Relaxed structures: Cu2HgSiS4

In Cu2HgSiS4, one Si atom in 4 was replaced by Mn, Te or Au. All runs used one cell of 32 atoms, in which the atoms and the lattice relaxed.

Cu2HgSiS4 (Pmn21), relaxed in HSE12s:
{"group": "Pmn2_1", "cell": {"a": 7.631, "b": 6.542, "c": 6.298}, "sites": [["Cu", "4b", 0.2481, 0.1738, 0.0018], ["Hg", "2a", 0, 0.3496, 0.5017], ["S", "2a", 0, 0.3652, 0.9054], ["S", "2a", 0, 0.7047, 0.3336], ["S", "4b", 0.2225, 0.8365, 0.8716], ["Si", "2a", 0, 0.6795, 0.996]]}

Mn substituting for Si in Cu2HgSiS4 (Pmn21), 1 in 4, spin-polarized, relaxed in r2SCAN:
32
Lattice="0 6.4614 -6.2876 0 -6.4847 -6.3118 -7.6215 -0.0116 -6.2997" pbc="T T T"
Cu -5.705 1.106 -15.678
S -3.843 -1.928 -13.646
S -5.905 1.06 -13.395
Cu -5.746 -1.095 -12.624
Cu -1.952 -1.142 -12.629
Hg -3.669 2.165 -12.573
S -5.52 -1.071 -10.322
S -2.119 -1.026 -10.32
S 0 1.832 -10.315
S -5.503 5.447 -10.308
S -3.815 -4.161 -10.037
S -3.806 2.312 -10.025
Si -3.806 -2.068 -9.498
Cu -5.679 1.078 -9.478
Si -3.816 4.405 -9.486
Cu -1.916 1.117 -9.378
Hg 0 -2.229 -9.345
S -1.75 -5.548 -7.262
S -3.779 -1.917 -7.346
S -5.871 0.925 -7.25
S -1.717 1.071 -7.095
S 0 -2.214 -6.858
S 0 4.168 -6.804
Mn 0 -4.437 -6.296
Cu -5.67 -1.131 -6.329
Cu -1.876 -1.083 -6.324
Si 0 2.079 -6.286
Hg -3.953 2.177 -6.273
S 0 1.887 -4.144
S -2.102 -1.06 -4.022
Cu -1.943 1.089 -3.179
Hg 0 -2.32 -3.08

Mn substituting for Si in Cu2HgSiS4 (Pmn21), 1 in 4, spin-polarized, relaxed in PBEsol:
32
Lattice="0 6.3791 -6.2247 0 -6.4187 -6.2657 -7.5256 -0.0198 -6.2452" pbc="T T T"
Cu -5.646 1.082 -15.55
S -3.791 -1.909 -13.507
S -5.822 0.997 -13.297
Cu -5.687 -1.124 -12.504
Cu -1.922 -1.131 -12.508
Hg -3.645 2.134 -12.471
S 0 1.821 -10.283
S -5.472 -1.059 -10.24
S -2.068 -1.004 -10.236
S -5.457 5.395 -10.216
S -3.771 -4.155 -9.961
S -3.755 2.244 -9.941
Si -3.757 -2.06 -9.418
Cu -5.604 1.051 -9.393
Si -3.769 4.339 -9.398
Hg 0 -2.219 -9.274
Cu -1.88 1.102 -9.305
S -3.735 -1.889 -7.261
S -1.683 -5.468 -7.2
S -5.842 0.931 -7.18
S -1.703 1.017 -7.052
S 0 -2.273 -6.789
S 0 4.139 -6.738
Mn 0 -4.414 -6.251
Cu -5.604 -1.111 -6.263
Cu -1.839 -1.104 -6.259
Si 0 2.044 -6.226
Hg -3.881 2.154 -6.226
S 0 1.856 -4.083
S -2.054 -1.039 -3.995
Cu -1.922 1.071 -3.147
Hg 0 -2.29 -3.029

Mn substituting for Si in Cu2HgSiS4 (Pmn21), 1 in 4, spin-polarized, relaxed in r2SCAN+rVV10:
32
Lattice="0 6.4214 -6.2671 0 -6.4471 -6.2939 -7.581 -0.0129 -6.2805" pbc="T T T"
Cu -5.672 1.096 -15.627
S -3.821 -1.919 -13.603
S -5.867 1.049 -13.357
Cu -5.712 -1.093 -12.583
Cu -1.941 -1.141 -12.585
Hg -3.644 2.149 -12.528
S -5.495 -1.065 -10.296
S -2.102 -1.017 -10.292
S 0 1.817 -10.286
S -5.479 5.417 -10.279
S -3.795 -4.146 -10.009
S -3.786 2.289 -9.995
Si -3.785 -2.057 -9.47
Cu -5.65 1.071 -9.452
Si -3.796 4.377 -9.456
Hg 0 -2.216 -9.316
Cu -1.909 1.109 -9.346
S -3.76 -1.906 -7.322
S -1.734 -5.518 -7.247
S -5.847 0.917 -7.234
S -1.714 1.062 -7.076
S 0 -2.205 -6.837
S 0 4.15 -6.783
Mn 0 -4.413 -6.275
Cu -5.64 -1.128 -6.305
Cu -1.869 -1.08 -6.302
Si 0 2.065 -6.267
Hg -3.937 2.162 -6.248
S 0 1.875 -4.13
S -2.086 -1.052 -4.015
Cu -1.931 1.084 -3.171
Hg 0 -2.3 -3.065

Mn substituting for Si in Cu2HgSiS4 (Pmn21), 1 in 4, spin-polarized, relaxed in HSE06 (doubtful: the run may have ended in a false, metastable or unconverged electronic or spin state):
32
Lattice="0 6.511 -6.3361 0 -6.5241 -6.3498 -7.6583 -0.0065 -6.343" pbc="T T T"
Cu -5.711 1.12 -15.774
S -3.852 -1.945 -13.76
S -5.942 1.081 -13.452
Cu -5.795 -1.112 -12.717
Cu -1.968 -1.118 -12.722
Hg -3.737 2.217 -12.675
S -5.554 -1.092 -10.371
S -2.138 -1.048 -10.366
S -5.521 5.469 -10.359
S 0 1.862 -10.338
S -3.838 -4.157 -10.133
S -3.821 2.361 -10.126
Si -3.834 -2.084 -9.567
Si -3.825 4.433 -9.56
Hg 0 -2.247 -9.468
Cu -5.709 1.095 -9.536
Cu -1.947 1.126 -9.431
S -3.806 -1.938 -7.417
S -1.8 -5.543 -7.288
S -5.858 0.975 -7.282
S -1.716 1.087 -7.109
S 0 -2.253 -6.977
S 0 4.177 -6.873
Cu -5.69 -1.112 -6.379
Cu -1.863 -1.105 -6.374
Mn 0 -4.472 -6.289
Si 0 2.104 -6.324
Hg -3.921 2.224 -6.332
S 0 1.926 -4.185
S -2.104 -1.086 -4.028
Cu -1.949 1.101 -3.193
Hg 0 -2.334 -3.106

Mn substituting for Si in Cu2HgSiS4 (Pmn21), 1 in 4, spin-polarized, relaxed in HSE12s (doubtful: the cells may be in different spin or electronic states, so their differences needn't come from the stated change):
32
Lattice="0 6.5396 -6.3545 0 -6.5547 -6.3702 -7.7114 -0.0075 -6.3623" pbc="T T T"
Cu -5.76 1.127 -15.789
S -3.89 -1.945 -13.82
S -5.996 1.121 -13.458
Cu -5.838 -1.121 -12.757
Cu -2.041 -1.116 -12.791
Hg -3.823 2.23 -12.668
S -5.601 -1.103 -10.398
S -2.176 -1.056 -10.383
S 0 1.823 -10.364
S -5.535 5.491 -10.375
S -3.871 -4.149 -10.145
S -3.84 2.398 -10.137
Si -3.886 -2.086 -9.625
Cu -5.75 1.086 -9.579
Si -3.825 4.461 -9.617
Hg 0 -2.254 -9.483
Cu -1.951 1.134 -9.427
S -3.822 -1.938 -7.458
S -1.931 -5.602 -7.303
S -5.781 0.945 -7.295
S -1.716 1.129 -7.096
S 0 -2.259 -7.031
S 0 4.191 -6.918
Mn 0 -4.528 -6.352
Cu -5.67 -1.108 -6.428
Cu -1.873 -1.114 -6.395
Si 0 2.121 -6.319
Hg -3.888 2.238 -6.306
S 0 1.967 -4.186
S -2.111 -1.095 -4.036
Hg 0 -2.414 -3.206
Cu -1.962 1.093 -3.217

Te substituting for Si in Cu2HgSiS4 (Pmn21), 1 in 4, relaxed in r2SCAN:
32
Lattice="0 6.5972 -6.4248 0 -6.4797 -6.3019 -7.6513 0.0587 -6.3633" pbc="T T T"
Cu -5.639 1.211 -15.761
S -3.859 -1.794 -13.791
S -5.892 1.243 -13.481
Cu -1.963 -1.021 -12.757
Cu -5.727 -0.945 -12.704
Hg -3.728 2.421 -12.697
S -5.437 5.602 -10.5
S -5.586 -1.035 -10.402
S -2.215 -0.936 -10.439
S -3.833 -4.123 -10.087
S 0 1.776 -10.147
S -3.818 2.415 -10.148
Hg 0 -2.115 -9.688
Si -3.847 -2.024 -9.58
Cu -5.725 1.148 -9.606
Si -3.805 4.514 -9.641
Cu -2.012 1.152 -9.398
S -3.792 -1.853 -7.428
S -5.823 0.968 -7.361
S -1.828 -5.57 -7.299
S 0 -1.752 -7.229
S -1.76 1.184 -7.118
S 0 4.271 -6.895
Cu -5.688 -1.08 -6.393
Si 0 2.172 -6.372
Te 0 -4.138 -6.255
Cu -1.925 -1.003 -6.34
Hg -3.923 2.362 -6.334
S 0 1.945 -4.225
S -2.065 -1.094 -4.038
Cu -1.926 1.089 -3.243
Hg 0 -2.399 -3.05

Te substituting for Si in Cu2HgSiS4 (Pmn21), 1 in 4, relaxed in PBEsol:
32
Lattice="0 6.5405 -6.3401 0 -6.4572 -6.2528 -7.5869 0.0416 -6.2964" pbc="T T T"
Cu -5.597 1.164 -15.611
S -3.826 -1.821 -13.617
S -5.827 1.188 -13.354
Cu -1.939 -1.068 -12.604
Cu -5.658 -0.962 -12.574
Hg -3.688 2.37 -12.566
S -5.431 5.554 -10.367
S -5.537 -1.031 -10.305
S -2.156 -0.945 -10.324
S -3.803 -4.143 -9.997
S 0 1.799 -10.033
S -3.783 2.356 -10.041
Hg 0 -2.165 -9.546
Si -3.804 -2.038 -9.48
Cu -5.662 1.12 -9.522
Si -3.783 4.461 -9.523
Cu -1.989 1.123 -9.314
S -1.854 -5.591 -7.255
S -3.761 -1.863 -7.321
S -5.733 0.908 -7.299
S 0 -1.752 -7.105
S -1.76 1.146 -7.058
S 0 4.253 -6.821
Cu -5.648 -1.109 -6.308
Cu -1.929 -1.004 -6.277
Si 0 2.144 -6.312
Hg -3.899 2.328 -6.269
Te 0 -4.172 -6.229
S 0 1.911 -4.155
S -2.05 -1.072 -4.009
Cu -1.925 1.078 -3.226
Hg 0 -2.333 -3.036

Te substituting for Si in Cu2HgSiS4 (Pmn21), 1 in 4, relaxed in r2SCAN+rVV10:
32
Lattice="0 6.5576 -6.4426 0 -6.3849 -6.2618 -7.6125 0.0864 -6.3522" pbc="T T T"
Cu -5.59 1.263 -15.717
S -3.834 -1.691 -13.764
S -5.852 1.273 -13.456
Cu -5.722 -0.91 -12.659
Cu -1.946 -0.923 -12.74
Hg -3.717 2.477 -12.678
S -5.383 5.593 -10.528
S -5.589 -0.996 -10.372
S -2.23 -0.878 -10.438
S 0 1.715 -10.146
S -3.804 2.408 -10.139
S -3.808 -4.064 -10.049
Hg 0 -2.005 -9.748
Si -3.84 -1.969 -9.557
Cu -5.713 1.183 -9.577
Si -3.773 4.502 -9.647
Cu -2.022 1.177 -9.365
S -3.778 -1.778 -7.411
S 0 -1.704 -7.289
S -5.826 1.036 -7.336
S -1.787 -5.435 -7.246
S -1.76 1.187 -7.104
S 0 4.266 -6.898
Cu -5.666 -1.01 -6.388
Si 0 2.169 -6.367
Cu -1.891 -0.996 -6.306
Hg -3.895 2.391 -6.326
Te 0 -3.991 -6.18
S 0 1.939 -4.229
S -2.024 -1.082 -4.019
Cu -1.899 1.096 -3.225
Hg 0 -2.435 -3.01

Te substituting for Si in Cu2HgSiS4 (Pmn21), 1 in 4, relaxed in HSE06:
32
Lattice="0 6.649 -6.5149 0 -6.4557 -6.3133 -7.6723 0.0966 -6.4141" pbc="T T T"
Cu -5.624 1.306 -15.871
S -3.867 -1.712 -13.915
S -5.922 1.304 -13.568
Cu -1.964 -0.925 -12.858
Cu -5.793 -0.916 -12.773
Hg -3.832 2.567 -12.824
S -5.415 5.659 -10.616
S -2.257 -0.893 -10.515
S -5.636 -1.021 -10.431
S 0 1.755 -10.252
S -3.831 2.489 -10.277
S -3.841 -4.063 -10.176
Hg 0 -1.968 -9.848
Cu -5.766 1.23 -9.687
Si -3.797 4.568 -9.75
Si -3.876 -1.985 -9.649
Cu -2.048 1.21 -9.457
S -3.805 -1.808 -7.501
S 0 -1.831 -7.373
S -5.873 1.121 -7.364
S -1.8 -5.431 -7.263
S -1.75 1.207 -7.154
S 0 4.295 -7.003
Cu -5.708 -1.022 -6.444
Cu -1.879 -1.013 -6.359
Si 0 2.217 -6.427
Hg -3.84 2.47 -6.409
Te 0 -4.103 -6.249
S 0 2.037 -4.29
S -2.036 -1.117 -4.017
Cu -1.906 1.133 -3.273
Hg 0 -2.5 -3.052

Te substituting for Si in Cu2HgSiS4 (Pmn21), 1 in 4, relaxed in HSE12s:
32
Lattice="0 6.6722 -6.5459 0 -6.4506 -6.3151 -7.6748 0.1108 -6.4305" pbc="T T T"
Cu -5.615 1.34 -15.907
S -3.867 -1.688 -13.959
S -5.93 1.34 -13.594
Cu -1.964 -0.891 -12.89
Hg -3.85 2.615 -12.864
Cu -5.809 -0.888 -12.8
S -5.398 5.679 -10.652
S -2.276 -0.882 -10.537
S -5.649 -1.025 -10.438
S 0 1.742 -10.292
S -3.834 2.522 -10.319
S -3.841 -4.039 -10.204
Hg 0 -1.916 -9.892
Si -3.791 4.588 -9.785
Si -3.884 -1.973 -9.67
Cu -5.777 1.253 -9.721
Cu -2.059 1.23 -9.476
S -3.808 -1.799 -7.528
S 0 -1.852 -7.419
S -5.895 1.174 -7.363
S -1.78 -5.387 -7.248
S -1.744 1.23 -7.164
S 0 4.301 -7.035
Cu -5.711 -1.002 -6.459
Cu -1.866 -0.999 -6.37
Si 0 2.237 -6.443
Hg -3.825 2.504 -6.434
Te 0 -4.075 -6.243
S 0 2.075 -4.315
S -2.026 -1.135 -4.007
Cu -1.898 1.142 -3.291
Hg 0 -2.541 -3.047

Au substituting for Si in Cu2HgSiS4 (Pmn21), 1 in 4, relaxed in r2SCAN:
32
Lattice="0 6.4596 -6.3041 0 -6.5232 -6.3701 -7.6194 -0.0318 -6.3371" pbc="T T T"
Cu -5.667 1.054 -15.724
S -3.853 -1.996 -13.753
S -5.882 1.035 -13.436
Cu -1.973 -1.204 -12.731
Cu -5.756 -1.131 -12.741
Hg -3.58 2.114 -12.647
S -5.511 -1.102 -10.42
S -2.117 -1.043 -10.4
S -5.502 5.448 -10.367
S 0 1.853 -10.161
S -3.817 -4.187 -10.137
S -3.802 2.305 -10.104
Si -3.8 -2.09 -9.579
Cu -5.676 1.059 -9.571
Si -3.819 4.401 -9.546
Hg 0 -2.268 -9.38
Cu -1.953 1.086 -9.387
S -1.785 -5.659 -7.405
S -3.767 -1.964 -7.416
S -5.835 0.832 -7.372
S -1.738 1.067 -7.099
S 0 -2.203 -6.914
S 0 4.157 -6.796
Cu -5.646 -1.172 -6.394
Cu -1.863 -1.099 -6.404
Hg -4.039 2.146 -6.31
Si 0 2.063 -6.313
Au 0 -4.563 -6.187
S 0 1.889 -4.166
S -2.109 -1.07 -4.083
Cu -1.943 1.091 -3.234
Hg 0 -2.251 -3.076

Au substituting for Si in Cu2HgSiS4 (Pmn21), 1 in 4, relaxed in PBEsol:
32
Lattice="0 6.4201 -6.2436 0 -6.4756 -6.3009 -7.5491 -0.0277 -6.2722" pbc="T T T"
Cu -5.618 1.057 -15.574
S -3.818 -1.97 -13.575
S -5.815 1.021 -13.315
Cu -1.949 -1.199 -12.579
Cu -5.69 -1.111 -12.595
Hg -3.571 2.118 -12.531
S -5.482 -1.081 -10.312
S -2.083 -1.012 -10.293
S -5.466 5.436 -10.264
S 0 1.842 -10.094
S -3.784 -4.182 -10.032
S -3.765 2.266 -10.004
Si -3.766 -2.078 -9.475
Cu -5.617 1.048 -9.479
Si -3.783 4.37 -9.446
Hg 0 -2.233 -9.304
Cu -1.931 1.085 -9.302
S -1.78 -5.629 -7.316
S -3.731 -1.942 -7.303
S -5.769 0.819 -7.288
S -1.734 1.049 -7.043
S 0 -2.162 -6.847
S 0 4.159 -6.729
Cu -5.6 -1.171 -6.307
Cu -1.859 -1.084 -6.323
Hg -3.979 2.146 -6.259
Au 0 -4.488 -6.186
Si 0 2.056 -6.246
S 0 1.881 -4.089
S -2.067 -1.054 -4.04
Cu -1.932 1.076 -3.207
Hg 0 -2.256 -3.036

Au substituting for Si in Cu2HgSiS4 (Pmn21), 1 in 4, relaxed in r2SCAN+rVV10:
32
Lattice="0 6.4195 -6.2924 0 -6.4774 -6.3527 -7.5767 -0.0289 -6.3225" pbc="T T T"
Cu -5.624 1.047 -15.681
S -3.828 -1.974 -13.723
S -5.838 1.031 -13.406
Cu -1.962 -1.187 -12.696
Cu -5.722 -1.125 -12.711
Hg -3.55 2.109 -12.613
S -5.485 -1.088 -10.405
S -2.099 -1.027 -10.382
S -5.478 5.421 -10.352
S -3.796 -4.162 -10.116
S 0 1.842 -10.119
S -3.781 2.286 -10.086
Si -3.779 -2.071 -9.558
Cu -5.648 1.059 -9.556
Si -3.798 4.377 -9.528
Hg 0 -2.249 -9.356
Cu -1.952 1.076 -9.358
S -1.766 -5.615 -7.396
S -3.749 -1.945 -7.4
S -5.811 0.833 -7.365
S -1.739 1.06 -7.084
S 0 -2.198 -6.9
S 0 4.142 -6.784
Cu -5.615 -1.158 -6.373
Cu -1.855 -1.096 -6.388
Hg -4.027 2.137 -6.29
Si 0 2.051 -6.305
Au 0 -4.543 -6.141
S 0 1.881 -4.162
S -2.091 -1.06 -4.083
Cu -1.929 1.088 -3.233
Hg 0 -2.219 -3.061

Au substituting for Si in Cu2HgSiS4 (Pmn21), 1 in 4, relaxed in HSE06 (doubtful: the run may have ended in a false, metastable or unconverged electronic or spin state):
32
Lattice="0 6.4954 -6.3346 0 -6.5699 -6.4116 -7.6266 -0.0373 -6.3731" pbc="T T T"
Cu -5.66 1.045 -15.826
S -3.848 -2.039 -13.853
S -5.904 1.019 -13.503
Cu -5.783 -1.172 -12.805
Cu -1.979 -1.205 -12.804
Hg -3.65 2.129 -12.755
S -5.516 -1.126 -10.45
S -2.114 -1.089 -10.432
S -5.513 5.443 -10.394
S -3.826 -4.198 -10.233
S 0 1.918 -10.205
S -3.8 2.335 -10.195
Si -3.809 -2.125 -9.635
Cu -5.687 1.076 -9.609
Si -3.818 4.408 -9.596
Hg 0 -2.313 -9.457
Cu -1.967 1.083 -9.453
S -3.778 -2.001 -7.48
S -1.775 -5.657 -7.421
S -5.852 0.876 -7.383
S -1.723 1.056 -7.13
S 0 -2.292 -6.985
S 0 4.154 -6.853
Cu -5.648 -1.167 -6.43
Cu -1.843 -1.134 -6.432
Hg -3.976 2.167 -6.381
Si 0 2.077 -6.348
Au 0 -4.631 -6.179
S 0 1.922 -4.212
S -2.111 -1.089 -4.077
Cu -1.94 1.114 -3.236
Hg 0 -2.226 -3.085
